Relaxed structures: Nb3WO6

In Nb3WO6, a fraction x of the Nb atoms was replaced by Ta. Every composition used one cell of 10 atoms with 3 of these sites, and the atoms and the lattice relaxed.

Nb3WO6 (R3), relaxed in r2SCAN+D3(BJ)-ATM (our DFT code):
{"group": "R3", "cell": {"a": 4.846, "c": 16.562}, "sites": [["Nb", "3a", 0, 0, 0.1631], ["Nb", "3a", 0, 0, 0.3366], ["Nb", "3a", 0, 0, 0.6625], ["O", "9b", 0.0029, 0.329, 0.9166], ["O", "9b", 0.0124, 0.6715, 0.4173], ["W", "3a", 0, 0, 0.8362]]}

Nb3WO6 (R3), relaxed in HSE06 (our DFT code):
{"group": "R3", "cell": {"a": 4.836, "c": 16.472}, "sites": [["Nb", "3a", 0, 0, 0.3371], ["Nb", "3a", 0, 0, 0.6635], ["Nb", "3a", 0, 0, 0.8369], ["O", "9b", 0.0043, 0.679, 0.2497], ["O", "9b", 0.007, 0.3362, 0.7498], ["W", "3a", 0, 0, 0.164]]}

Nb3WO6 (R3), relaxed in HSE12 (our DFT code):
{"group": "R3", "cell": {"a": 4.826, "c": 16.461}, "sites": [["Nb", "3a", 0, 0, 0.3371], ["Nb", "3a", 0, 0, 0.6635], ["Nb", "3a", 0, 0, 0.8369], ["O", "9b", 0.0039, 0.6788, 0.25], ["O", "9b", 0.0069, 0.3356, 0.7495], ["W", "3a", 0, 0, 0.164]]}

Nb3WO6 (R3), relaxed in LDA (SIESTA):
{"group": "R3", "cell": {"a": 4.798, "c": 16.421}, "sites": [["Nb", "3a", 0, 0, 0.1631], ["Nb", "3a", 0, 0, 0.3365], ["Nb", "3a", 0, 0, 0.6626], ["O", "9b", 0.0019, 0.3282, 0.9163], ["O", "9b", 0.0115, 0.672, 0.4176], ["W", "3a", 0, 0, 0.8363]]}

TaNb2WO6 (R3), relaxed in PBEsol (our DFT code) (doubtful: two programs disagree under PBEsol):
{"group": "R3", "cell": {"a": 4.824, "c": 16.553}, "sites": [["Nb", "3a", 0, 0, 0.3372], ["Nb", "3a", 0, 0, 0.8372], ["O", "9b", 0.0034, 0.6593, 0.9168], ["O", "9b", 0.0107, 0.3359, 0.7492], ["Ta", "3a", 0, 0, 0.6635], ["W", "3a", 0, 0, 0.1641]]}

TaNb2WO6 (R3), relaxed in r2SCAN+D3(BJ)-ATM (our DFT code):
{"group": "R3", "cell": {"a": 4.834, "c": 16.634}, "sites": [["Nb", "3a", 0, 0, 0.1626], ["Nb", "3a", 0, 0, 0.6625], ["O", "9b", 0.0012, 0.3448, 0.5848], ["O", "9b", 0.0109, 0.6741, 0.4159], ["Ta", "3a", 0, 0, 0.3367], ["W", "3a", 0, 0, 0.836]]}

TaNb2WO6 (R3), relaxed in HSE06 (our DFT code):
{"group": "R3", "cell": {"a": 4.829, "c": 16.555}, "sites": [["Nb", "3a", 0, 0, 0.3372], ["Nb", "3a", 0, 0, 0.8374], ["O", "9b", 0.0047, 0.6604, 0.9176], ["O", "9b", 0.0107, 0.3335, 0.7484], ["Ta", "3a", 0, 0, 0.6633], ["W", "3a", 0, 0, 0.1642]]}

TaNb2WO6 (R3), relaxed in HSE12 (our DFT code):
{"group": "R3", "cell": {"a": 4.82, "c": 16.544}, "sites": [["Nb", "3a", 0, 0, 0.1626], ["Nb", "3a", 0, 0, 0.6629], ["O", "9b", 0.0107, 0.3334, 0.9186], ["O", "9b", 0.0108, 0.6726, 0.4155], ["Ta", "3a", 0, 0, 0.3367], ["W", "3a", 0, 0, 0.8357]]}

TaNb2WO6 (R3), relaxed in LDA (SIESTA):
{"group": "R3", "cell": {"a": 4.785, "c": 16.47}, "sites": [["Nb", "3a", 0, 0, 0.1626], ["Nb", "3a", 0, 0, 0.6626], ["O", "9b", 0.0027, 0.3444, 0.5842], ["O", "9b", 0.0101, 0.6744, 0.4164], ["Ta", "3a", 0, 0, 0.3366], ["W", "3a", 0, 0, 0.8361]]}

Ta2NbWO6 (R3), relaxed in HSE06 (our DFT code):
{"group": "R3", "cell": {"a": 4.819, "c": 16.635}, "sites": [["Nb", "3a", 0, 0, 0.3368], ["O", "9b", 0.003, 0.3349, 0.9172], ["O", "9b", 0.0036, 0.6795, 0.7496], ["Ta", "3a", 0, 0, 0.1635], ["Ta", "3a", 0, 0, 0.6631], ["W", "3a", 0, 0, 0.8361]]}

Ta3WO6 (R3), relaxed in r2SCAN+D3(BJ)-ATM (our DFT code):
{"group": "R3", "cell": {"a": 4.803, "c": 16.806}, "sites": [["O", "9b", 0.0006, 0.6745, 0.7488], ["O", "9b", 0.0073, 0.336, 0.9182], ["Ta", "3a", 0, 0, 0.1632], ["Ta", "3a", 0, 0, 0.3369], ["Ta", "3a", 0, 0, 0.663], ["W", "3a", 0, 0, 0.836]]}

Ta3WO6 (R3), relaxed in LDA (SIESTA):
{"group": "R3", "cell": {"a": 4.753, "c": 16.601}, "sites": [["O", "9b", 0.0003, 0.6733, 0.2506], ["O", "9b", 0.0009, 0.3389, 0.4158], ["Ta", "3a", 0, 0, 0.337], ["Ta", "3a", 0, 0, 0.6632], ["Ta", "3a", 0, 0, 0.8369], ["W", "3a", 0, 0, 0.1638]]}
